Relaxed structures: ZrTe2S6

In ZrTe2S6, every Te atom was replaced by Se or W. Each began in the structure of ZrTe2S6, and the atoms and the lattice relaxed within its symmetry.

ZrTe2S6 (C2/m), relaxed in vdW-DF2 (VASP):
{"group": "C2/m", "cell": {"a": 12.428, "b": 3.892, "c": 11.005, "beta": 113.59}, "sites": [["S", "4i", 0.006, 0, 0.7642], ["S", "4i", 0.1586, 0.5, 0.0792], ["S", "4i", 0.1633, 0.5, 0.5836], ["Te", "4i", 0.1666, 0.5, 0.3293], ["Zr", "2a", 0, 0, 0]]}

ZrTe2S6 (C2/m), relaxed in optB88-vdW (CP2K):
{"group": "C2/m", "cell": {"a": 11.994, "b": 3.789, "c": 10.734, "beta": 113.23}, "sites": [["S", "4i", 0.0104, 0, 0.7643], ["S", "4i", 0.1585, 0.5, 0.5822], ["S", "4i", 0.1615, 0.5, 0.0779], ["Te", "4i", 0.1658, 0.5, 0.3298], ["Zr", "2a", 0, 0, 0]]}

ZrSe2S6 (C2/m), relaxed in rVV10 (our DFT code):
{"group": "C2/m", "cell": {"a": 11.86, "b": 3.653, "c": 10.41, "beta": 114.61}, "sites": [["S", "4i", 0.0015, 0, 0.7471], ["S", "4i", 0.1651, 0.5, 0.5766], ["S", "4i", 0.1682, 0.5, 0.0878], ["Se", "4i", 0.1646, 0.5, 0.3392], ["Zr", "2a", 0, 0, 0]]}

ZrSe2S6 (C2/m), relaxed in HSE06+D3(BJ) (our DFT code):
{"group": "C2/m", "cell": {"a": 11.6, "b": 3.535, "c": 10.117, "beta": 114.78}, "sites": [["S", "4i", 0.0021, 0, 0.2582], ["S", "4i", 0.1665, 0.5, 0.5757], ["S", "4i", 0.1704, 0.5, 0.0906], ["Se", "4i", 0.1644, 0.5, 0.3415], ["Zr", "2a", 0, 0, 0]]}

ZrW2S6 (C2/m), relaxed in rVV10 (our DFT code):
{"group": "C2/m", "cell": {"a": 12.313, "b": 3.38, "c": 10.007, "beta": 118.38}, "sites": [["S", "4i", 0.0157, 0, 0.2685], ["S", "4i", 0.1582, 0.5, 0.5914], ["S", "4i", 0.1745, 0.5, 0.0989], ["W", "4i", 0.1864, 0.5, 0.3684], ["Zr", "2a", 0, 0, 0]]}

ZrW2S6 (C2/m), relaxed in vdW-DF2 (VASP):
{"group": "C2/m", "cell": {"a": 12.688, "b": 3.466, "c": 10.285, "beta": 118.56}, "sites": [["S", "4i", 0.0209, 0, 0.2683], ["S", "4i", 0.1618, 0.5, 0.5916], ["S", "4i", 0.1693, 0.5, 0.0982], ["W", "4i", 0.1879, 0.5, 0.3711], ["Zr", "2a", 0, 0, 0]]}

ZrW2S6 (C2/m), relaxed in HSE06+D3(BJ) (our DFT code):
{"group": "C2/m", "cell": {"a": 11.797, "b": 3.292, "c": 9.706, "beta": 118.05}, "sites": [["S", "4i", 0.0119, 0, 0.2687], ["S", "4i", 0.1545, 0.5, 0.5907], ["S", "4i", 0.1792, 0.5, 0.1003], ["W", "4i", 0.1868, 0.5, 0.3683], ["Zr", "2a", 0, 0, 0]]}

ZrW2S6 (C2/m), relaxed in optB88-vdW (CP2K):
{"group": "C2/m", "cell": {"a": 12.287, "b": 3.351, "c": 9.937, "beta": 118.75}, "sites": [["S", "4i", 0.0158, 0, 0.2681], ["S", "4i", 0.1584, 0.5, 0.5906], ["S", "4i", 0.1744, 0.5, 0.099], ["W", "4i", 0.1861, 0.5, 0.3675], ["Zr", "2a", 0, 0, 0]]}
